Relaxed structures: NaIn

In NaIn, every Na atom was replaced by Rb, Cd or Cs. Each began in the structure of NaIn, and the atoms and the lattice relaxed within its symmetry.

NaIn (Fd-3m), relaxed in PBE (Quantum ESPRESSO):
{"group": "Fd-3m", "origin": 2, "cell": {"a": 7.485}, "sites": [["In", "8a", 0.125, 0.125, 0.125], ["Na", "8b", 0.125, 0.125, 0.625]]}

NaIn (Fd-3m), relaxed in optB88-vdW (SIESTA):
{"group": "Fd-3m", "origin": 2, "cell": {"a": 7.451}, "sites": [["In", "8a", 0.125, 0.125, 0.125], ["Na", "8b", 0.125, 0.125, 0.625]]}

RbIn (Fd-3m), relaxed in PBEsol (our DFT code):
{"group": "Fd-3m", "origin": 2, "cell": {"a": 8.146}, "sites": [["In", "8a", 0.125, 0.125, 0.125], ["Rb", "8b", 0.125, 0.125, 0.625]]}

RbIn (Fd-3m), relaxed in r2SCAN (our DFT code):
{"group": "Fd-3m", "origin": 2, "cell": {"a": 8.265}, "sites": [["In", "8a", 0.125, 0.125, 0.125], ["Rb", "8b", 0.125, 0.125, 0.625]]}

RbIn (Fd-3m), relaxed in optB88-vdW (SIESTA):
{"group": "Fd-3m", "origin": 2, "cell": {"a": 8.343}, "sites": [["In", "8a", 0.125, 0.125, 0.125], ["Rb", "8b", 0.125, 0.125, 0.625]]}

CdIn (Fd-3m), unstable to distortion according to a learned potential, relaxed in PBEsol (our DFT code):
{"group": "Fd-3m", "origin": 2, "cell": {"a": 7.251}, "sites": [["Cd", "8b", 0.125, 0.125, 0.625], ["In", "8a", 0.125, 0.125, 0.125]]}

CdIn (Fd-3m), unstable to distortion according to a learned potential, relaxed in r2SCAN (our DFT code):
{"group": "Fd-3m", "origin": 2, "cell": {"a": 7.33}, "sites": [["Cd", "8b", 0.125, 0.125, 0.625], ["In", "8a", 0.125, 0.125, 0.125]]}

CdIn (Fd-3m), unstable to distortion according to a learned potential, relaxed in optB88-vdW (SIESTA):
{"group": "Fd-3m", "origin": 2, "cell": {"a": 7.433}, "sites": [["Cd", "8b", 0.125, 0.125, 0.625], ["In", "8a", 0.125, 0.125, 0.125]]}

CsIn (Fd-3m), unstable to distortion according to a learned potential, relaxed in PBEsol (our DFT code):
{"group": "Fd-3m", "origin": 2, "cell": {"a": 8.388}, "sites": [["Cs", "8b", 0.125, 0.125, 0.625], ["In", "8a", 0.125, 0.125, 0.125]]}

CsIn (Fd-3m), unstable to distortion according to a learned potential, relaxed in PBE (Quantum ESPRESSO):
{"group": "Fd-3m", "origin": 2, "cell": {"a": 8.731}, "sites": [["Cs", "8b", 0.125, 0.125, 0.625], ["In", "8a", 0.125, 0.125, 0.125]]}

CsIn (Fd-3m), unstable to distortion according to a learned potential, relaxed in r2SCAN (our DFT code):
{"group": "Fd-3m", "origin": 2, "cell": {"a": 8.602}, "sites": [["Cs", "8b", 0.125, 0.125, 0.625], ["In", "8a", 0.125, 0.125, 0.125]]}

CsIn (Fd-3m), unstable to distortion according to a learned potential, relaxed in optB88-vdW (SIESTA):
{"group": "Fd-3m", "origin": 2, "cell": {"a": 8.621}, "sites": [["Cs", "8b", 0.125, 0.125, 0.625], ["In", "8a", 0.125, 0.125, 0.125]]}
